Relaxed structures: ZnSiN2

A uniaxial stress strained ZnSiN2 along [11-20]. Positive strain is tensile. Indices refer to the conventional cell of the ordered crystal (P3m1). The atoms and the rest of the lattice relaxed, so that the only stress is the imposed one.

ZnSiN2 (P3m1), -0.75% uniaxial strain along [11-20], relaxed in r2SCAN (VASP):
{"group": "Cm", "cell": {"a": 5.286, "b": 3.022, "c": 5.226, "beta": 90.02}, "sites": [["N", "2a", 0.0014, 0, 0.1638], ["N", "2a", 0.3328, 0, 0.603], ["Si", "2a", 0.4997, 0.5, 0.4783], ["Zn", "2a", 0.3327, 0, 0.0049]]}

ZnSiN2 (P3m1), -0.75% uniaxial strain along [11-20], relaxed in PBEsol (Quantum ESPRESSO):
{"group": "Cm", "cell": {"a": 5.281, "b": 3.018, "c": 5.212, "beta": 90.02}, "sites": [["N", "2a", 0.0015, 0, 0.162], ["N", "2a", 0.3326, 0, 0.605], ["Si", "2a", 0.4997, 0.5, 0.479], ["Zn", "2a", 0.3328, 0, 0.0039]]}

ZnSiN2 (P3m1), +0.75% uniaxial strain along [11-20], relaxed in r2SCAN (VASP):
{"group": "Cm", "cell": {"a": 5.259, "b": 3.067, "c": 5.215, "beta": 90.01}, "sites": [["N", "2a", 0.0015, 0, 0.163], ["N", "2a", 0.1661, 0.5, 0.6027], ["Si", "2a", 0.4997, 0.5, 0.4785], ["Zn", "2a", 0.1661, 0.5, 0.0058]]}

ZnSiN2 (P3m1), +0.75% uniaxial strain along [11-20], relaxed in PBEsol (Quantum ESPRESSO):
{"group": "Cm", "cell": {"a": 5.253, "b": 3.064, "c": 5.2, "beta": 90.02}, "sites": [["N", "2a", 0.0016, 0, 0.1612], ["N", "2a", 0.166, 0.5, 0.6047], ["Si", "2a", 0.4997, 0.5, 0.4792], ["Zn", "2a", 0.1661, 0.5, 0.0049]]}

ZnSiN2 (P3m1), +1.5% uniaxial strain along [11-20], relaxed in r2SCAN (VASP):
{"group": "Cm", "cell": {"a": 5.245, "b": 3.09, "c": 5.21, "beta": 90.02}, "sites": [["N", "2a", 0.003, 0, 0.1626], ["N", "2a", 0.1655, 0.5, 0.6026], ["Si", "2a", 0.4993, 0.5, 0.4785], ["Zn", "2a", 0.1656, 0.5, 0.0062]]}

ZnSiN2 (P3m1), +1.5% uniaxial strain along [11-20], relaxed in PBEsol (Quantum ESPRESSO):
{"group": "Cm", "cell": {"a": 5.239, "b": 3.087, "c": 5.195, "beta": 90.04}, "sites": [["N", "2a", 0.0032, 0, 0.1608], ["N", "2a", 0.1652, 0.5, 0.6045], ["Si", "2a", 0.4993, 0.5, 0.4793], ["Zn", "2a", 0.1656, 0.5, 0.0054]]}

ZnSiN2 (P3m1), +1.5% uniaxial strain along [11-20], other dimensions held, relaxed in r2SCAN (VASP):
{"group": "Cm", "cell": {"a": 5.273, "b": 3.09, "c": 5.221, "beta": 90.0}, "sites": [["N", "2a", 0.0022, 0, 0.8374], ["N", "2a", 0.1658, 0.5, 0.3977], ["Si", "2a", 0.4994, 0.5, 0.5217], ["Zn", "2a", 0.166, 0.5, 0.9931]]}

ZnSiN2 (P3m1), +1.5% uniaxial strain along [11-20], other dimensions held, relaxed in PBEsol (Quantum ESPRESSO):
{"group": "Cm", "cell": {"a": 5.267, "b": 3.087, "c": 5.206, "beta": 90.0}, "sites": [["N", "2a", 0.0023, 0, 0.8392], ["N", "2a", 0.1656, 0.5, 0.3959], ["Si", "2a", 0.4995, 0.5, 0.521], ["Zn", "2a", 0.1659, 0.5, 0.994]]}
